Relaxed structures: NbMoS4

A uniaxial stress strained NbMoS4 along [11-20]. Positive strain is tensile. The atoms and the rest of the lattice relaxed, so that the only stress is the imposed one.

NbMoS4 (P-6m2), -1% uniaxial strain along [11-20], relaxed in PBE+D3(BJ) (VASP):
{"group": "Amm2", "cell": {"a": 11.957, "b": 3.191, "c": 5.599}, "sites": [["Mo", "2b", 0.5, 0, 0.6668], ["Nb", "2a", 0, 0, 0.3336], ["S", "4c", 0.1335, 0, 0.6657], ["S", "4c", 0.3711, 0, 0.3342]]}

NbMoS4 (P-6m2), -0.5% uniaxial strain along [11-20], relaxed in PBE+D3(BJ) (VASP):
{"group": "Amm2", "cell": {"a": 11.953, "b": 3.207, "c": 5.591}, "sites": [["Mo", "2b", 0.5, 0, 0.6667], ["Nb", "2a", 0, 0, 0.3335], ["S", "4c", 0.1334, 0, 0.6662], ["S", "4c", 0.3712, 0, 0.3337]]}

NbMoS4 (P-6m2), +0.5% uniaxial strain along [11-20], relaxed in PBE+D3(BJ) (VASP):
{"group": "Amm2", "cell": {"a": 11.943, "b": 3.24, "c": 5.575}, "sites": [["Mo", "2b", 0.5, 0, 0.3333], ["Nb", "2a", 0, 0, 0.6668], ["S", "4c", 0.1331, 0, 0.3329], ["S", "4c", 0.3714, 0, 0.667]]}

NbMoS4 (P-6m2), +1% uniaxial strain along [11-20], relaxed in PBE+D3(BJ) (VASP):
{"group": "Amm2", "cell": {"a": 11.938, "b": 3.256, "c": 5.567}, "sites": [["Mo", "2b", 0.5, 0, 0.3333], ["Nb", "2a", 0, 0, 0.667], ["S", "4c", 0.133, 0, 0.3324], ["S", "4c", 0.3715, 0, 0.6674]]}

NbMoS4 (P-6m2), +1% uniaxial strain along [11-20], other dimensions held, relaxed in PBE+D3(BJ) (VASP):
{"group": "Amm2", "cell": {"a": 11.948, "b": 3.256, "c": 5.583}, "sites": [["Mo", "2b", 0.5, 0, 0.3333], ["Nb", "2a", 0, 0, 0.667], ["S", "4c", 0.1328, 0, 0.3327], ["S", "4c", 0.3717, 0, 0.6672]]}
